Relaxed structures: InSc4N5

In InSc4N5, every In atom was replaced by Al, Ga or Lu. Each began in the structure of InSc4N5, and the atoms and the lattice relaxed within its symmetry.

GaSc4N5 (I4/m), held on the lattice of InSc4N5, relaxed in PBEsol:
{"group": "I4/m", "cell": {"a": 7.13, "c": 4.496}, "sites": [["Ga", "2a", 0, 0, 0], ["N", "2b", 0, 0, 0.5], ["N", "8h", 0.1013, 0.7007, 0], ["Sc", "8h", 0.1001, 0.702, 0.5]]}
